Crystal record: BaSrCoO3 (C2/c)

The starting structure is that of Ba2ZnO3 (C2/c), with Zn replaced by Co, and the Ba on one of its sites replaced by Sr.

VASP relaxed the atoms and the lattice in PBE+U, with PBE PAW potentials (O, Co, Sr_sv, Ba_sv_GW), a 520 eV cutoff, Gaussian smearing of 0.05 eV, U = 3.32 eV on Co d and 5×5×2 k-points along the computed cell's own vectors. r2SCAN was run once at that geometry, with no U, from the same starting spins. The spins are collinear and spin–orbit coupling is left out, so no moment has an orbital part. An atom's moment is the part within a sphere round it, so the atoms' moments needn't add up to the cell's. In a test, such moments on V to Ni lay typically 0.2 to 0.4 μB from measured ordered moments. In a test, a search of spin orders like the one below ended with antiparallel spins for three in four known antiferromagnets, and with parallel ones for seven in eight ferromagnets.

Computing times, on virtual CPUs of a shared Intel Xeon server
Method | k-points | Work | Runs | Total CPU time
PBE+U (VASP) | 5×5×2 | 1 cell of 24 atoms, relaxed | 8 | 8.7 h
r2SCAN (VASP) | 5×5×2 | 1 cell of 24 atoms, fixed geometry | 1 | 2 h
A total includes any relaxation, mostly from another method's geometry, and further runs for band edges, spin states, other properties or references, whose cells and meshes can differ.

The PBE+U formation energy is against the pure elements, each relaxed by the same method but with no U on Co. It includes the fitted corrections of Wang et al. (2021) that the Materials Project uses: −0.687 eV for each O and −1.638 eV for each Co. In a test on known compounds, such values lay typically 0.05 eV per atom from measured enthalpies, and over 0.18 in one case of ten. It doesn't show whether the crystal is stable against other compounds.

Net spin moment of the 24-atom cell: PBE+U gives 0.00 μB, r2SCAN gives 0.00 μB
Formation energy: PBE+U gives −2.451 eV/atom
Volume: PBE+U gives 16.56 Å³ per atom

In PBE+U the state given has antiparallel spins that cancel, and a gap at the computed k-points. Its spins started with sizes of 4 μB on Co. The crystal was first relaxed from a start with parallel spins, and two other patterns of signs were then tried at that geometry. The lower lay 50 meV per atom of Co below the first state, so it was relaxed in its turn and is the one given. The first had parallel spins, with a net moment of 12.00 μB for this cell. An order that wasn't tried may lie lower. The relaxation kept the symmetry of the atoms and their starting spins. Any distortions of under 0.02 Å were then averaged out.

The crystal is monoclinic (C2/c). Its 24-atom cell in fractional coordinates:
a, b, c = 6.327, 6.327, 12.275 Å; α, β, γ = 91.24°, 91.24°, 125.9°
O 0.6845 0.8704 0.9699
O 0.1296 0.3155 0.5301
O 0.3155 0.1296 0.0301
O 0.8704 0.6845 0.4699
O 0.9973 0.0027 0.75
O 0.0027 0.9973 0.25
O 0.4089 0.5911 0.75
O 0.5149 0.8734 0.3751
O 0.8734 0.5149 0.8751
O 0.4851 0.1266 0.6249
O 0.1266 0.4851 0.1249
O 0.5911 0.4089 0.25
Co 0.2806 0.2663 0.6622
Co 0.7194 0.7337 0.3378
Co 0.7337 0.7194 0.8378
Co 0.2663 0.2806 0.1622
Sr 0.1244 0.3312 0.9266
Sr 0.6688 0.8756 0.5734
Sr 0.8756 0.6688 0.0734
Sr 0.3312 0.1244 0.4266
Ba 0.5586 0.9772 0.1514
Ba 0.9772 0.5586 0.6514
Ba 0.4414 0.0228 0.8486
Ba 0.0228 0.4414 0.3486

Spin moments in μB, in the same order of atoms:
PBE+U: −0.06 0.06 0.06 −0.06 0.00 0.00 0.00 −0.04 −0.04 0.04 0.04 0.00 2.56 −2.56 −2.56 2.56 0.00 0.00 0.00 0.00 0.00 0.00 0.00 0.00
r2SCAN: −0.08 0.08 0.08 −0.08 0.00 0.00 0.00 −0.06 −0.06 0.06 0.06 0.00 2.48 −2.48 −2.48 2.48 0.00 0.00 0.00 0.00 −0.01 −0.01 0.01 0.01